Relaxed structures: WMoS4

Superlattices of WMoS4 and WMoSe4 were built with (0001) interfaces. Each has n planes of S and then n of Se, and n was varied. Each stands free: its atoms and lattice relaxed, so the two kinds of layer share one in-plane lattice. The two pure crystals are given unstrained, in the same structure.

WMoSe2S2 (P-6m2), 2 + 2 superlattice, relaxed in PBE+D3(BJ) (VASP):
{"group": "P-6m2", "cell": {"a": 3.211, "c": 12.453}, "sites": [["Mo", "1b", 0, 0, 0.5], ["S", "2g", 0, 0, 0.1249], ["Se", "2h", "1/3", "2/3", 0.3635], ["W", "1c", "1/3", "2/3", 0]]}
